Relaxed structures: LuAgO2

In LuAgO2, one Ag atom in 7 was replaced by Na, Mn or Pb. All runs used one cell of 28 atoms, in which the atoms and the lattice relaxed.

Na substituting for Ag in LuAgO2 (R-3m), 1 in 7, relaxed in PBEsol (VASP):
{"group": "R-3", "cell": {"a": 8.979, "c": 18.614}, "sites": [["Ag", "18f", 0.041, 0.2277, 0.6661], ["Lu", "3b", 0, 0, 0.5], ["Lu", "18f", 0.048, 0.2361, 0.1687], ["Na", "3a", 0, 0, 0], ["O", "6c", 0, 0, 0.1156], ["O", "18f", 0.0492, 0.2436, 0.7754], ["O", "18f", 0.0499, 0.2386, 0.5567]]}

Mn substituting for Ag in LuAgO2 (R-3m), 1 in 7, spin-polarized, relaxed in PBEsol (VASP):
{"group": "R-3", "cell": {"a": 8.996, "c": 18.362}, "sites": [["Ag", "18f", 0.0539, 0.2486, 0.6675], ["Lu", "3b", 0, 0, 0.5], ["Lu", "18f", 0.0474, 0.239, 0.1638], ["Mn", "3a", 0, 0, 0], ["O", "6c", 0, 0, 0.1017], ["O", "18f", 0.0435, 0.2369, 0.556], ["O", "18f", 0.0461, 0.2321, 0.7789]]}

Pb substituting for Ag in LuAgO2 (R-3m), 1 in 7, spin-polarized, relaxed in PBEsol (VASP):
{"group": "R-3", "cell": {"a": 8.959, "c": 18.859}, "sites": [["Ag", "18f", 0.0635, 0.8037, 0.6654], ["Lu", "3b", 0, 0, 0.5], ["Lu", "18f", 0.0481, 0.8092, 0.175], ["O", "6c", 0, 0, 0.1246], ["O", "18f", 0.0511, 0.7998, 0.7744], ["O", "18f", 0.0575, 0.8163, 0.5564], ["Pb", "3a", 0, 0, 0]]}
